Trigonal CaB2CrO6 from first principles

The starting structure is that of CaB2SnO6 (R-3), with Sn replaced by Cr.

Method
VASP relaxed the atoms and the lattice in PBE+U, with PBE PAW potentials (B, O, Ca_pv, Cr_pv), a 520 eV cutoff, Gaussian smearing of 0.05 eV, U = 3.7 eV on Cr d and 6×6×6 k-points along the computed cell's own vectors. r2SCAN was run once at that geometry, with no U, from the same starting spins. Its potential for Cr has the 3p shell in the core. The spins are collinear and spin–orbit coupling is left out, so no moment has an orbital part. An atom's moment is the part within a sphere round it, so the atoms' moments needn't add up to the cell's. In a test, such moments on V to Ni lay typically 0.2 to 0.4 μB from measured ordered moments. In a test, a search of spin orders like the one below ended with antiparallel spins for three in four known antiferromagnets, and with parallel ones for seven in eight ferromagnets.

Computing times, on virtual CPUs of a shared server
Method | k-points | Work | Runs | Total CPU time
PBE+U (VASP) | 6×6×6 | 1 cell of 10 atoms, relaxed | 6 | 1.8 h
r2SCAN (VASP) | 6×6×6 | 1 cell of 10 atoms, fixed geometry | 1 | 7.9 min
A total includes any relaxation, mostly from another method's geometry, and further runs for band edges, spin states, other properties or references, whose cells and meshes can differ.

The PBE+U formation energy is against the pure elements, each relaxed by the same method but with no U on Cr. It includes the fitted corrections of Wang et al. (2021) that the Materials Project uses: −0.687 eV for each O and −1.999 eV for each Cr. In a test on known compounds, such values lay typically 0.05 eV per atom from measured enthalpies, and over 0.18 in one case of ten. It doesn't show whether the crystal is stable against other compounds.

Results
Property | Method and value
Net spin moment of the 10-atom cell | PBE+U gives 2.00 μB, r2SCAN gives 2.00 μB
Formation energy | PBE+U gives −2.768 eV/atom
Volume | PBE+U gives 10.47 Å³ per atom

In PBE+U the state given has parallel spins, and a gap at the computed k-points. Its spins started with sizes of 4 μB on Cr. The crystal was first relaxed from a start with parallel spins, and two other patterns of signs were then tried at that geometry. The first state is the one given. The nearest other had antiparallel spins that cancel, and lay 3 meV per atom of Cr above it. So small a difference leaves the true order open. The relaxation kept the symmetry of the atoms and their starting spins. Any distortions of under 0.02 Å were then averaged out.

Structure
The crystal is trigonal (R-3). Its 10-atom cell in extended XYZ format, in Å:
10
Lattice="2.3956 4.1493 0 -2.3956 4.1493 0 0 -2.7662 5.2658" pbc="T T T"
B 0 5.532 1.547
B 0 0 3.719
O -0.539 4.256 1.497
O 1.56 2.488 1.497
O 1.02 3.978 3.769
O 0.539 1.277 3.769
O -1.56 3.044 3.769
O -1.02 1.555 1.497
Ca 0 0 0
Cr 0 2.766 2.633

Spin moments in μB, in the same order of atoms:
PBE+U: 0.01 0.01 −0.04 −0.04 −0.04 −0.04 −0.04 −0.04 0.01 2.17
r2SCAN: 0.02 0.02 −0.04 −0.04 −0.04 −0.04 −0.04 −0.04 0.01 2.18